InSb3Se6 (P21/m)

The starting structure is a calculated one from the Alexandria database (agm006054140).

PBEsol: plane-wave DFT (our DFT code), gave the structure
HSE06: hybrid DFT (our DFT code), at the PBEsol geometry
MACE-MPA-0: machine-learned potential, relaxed for itself

Computing times, on virtual CPUs of a shared AMD EPYC server
Method | k-points | One run
PBEsol (our DFT code) | 2×6×2 | 1.8 min on 1 CPU
r2SCAN (VASP) | 2×6×2 | not given
HSEsol (VASP) | 1×3×1 | not given
HSE06 (our DFT code) | 1×3×1 | 49 s on 2 CPUs
MACE-MPA-0 | n/a | under 1 s on 1 CPU
One run is the wall time to compute the 20-atom cell from scratch, at fixed geometry with those k-points, plus any analysis of its bands, orbitals and charges, which differs between methods.

Spin-orbit coupling is left out of the properties listed below, though the crystal holds Sb.

The crystal is monoclinic (P21/m). Its primitive cell in fractional coordinates:
a, b, c = 9.392, 3.985, 14.367 Å; α, β, γ = 90°, 93.35°, 90°
Se 0.0312 0.75 0.615
Se 0.9688 0.25 0.385
Se 0.0407 0.75 0.9131
Se 0.9593 0.25 0.0869
Se 0.304 0.75 0.292
Se 0.696 0.25 0.708
Se 0.6494 0.75 0.9318
Se 0.3506 0.25 0.0682
Se 0.6579 0.75 0.4829
Se 0.3421 0.25 0.5171
Se 0.6568 0.75 0.2183
Se 0.3432 0.25 0.7817
In 0.1503 0.75 0.4467
In 0.8497 0.25 0.5533
Sb 0.3576 0.75 0.9336
Sb 0.6424 0.25 0.0664
Sb 0.5158 0.75 0.6405
Sb 0.4842 0.25 0.3595
Sb 0.9362 0.75 0.2115
Sb 0.0638 0.25 0.7885

Band gap (eV): PBEsol gives 0.33, HSE06 gives 0.84
Formation energy (eV/atom): PBEsol gives −0.303, MACE-MPA-0 gives −0.325
Volume per atom (Å³): PBEsol gives 26.84, MACE-MPA-0 gives 30.56
Bulk modulus (GPa): PBEsol gives 25, MACE-MPA-0 gives 13

In PBEsol the gap is indirect; the valence edge is mainly Se p.

At 0 K, PBEsol finds no imaginary vibration at the zone centre.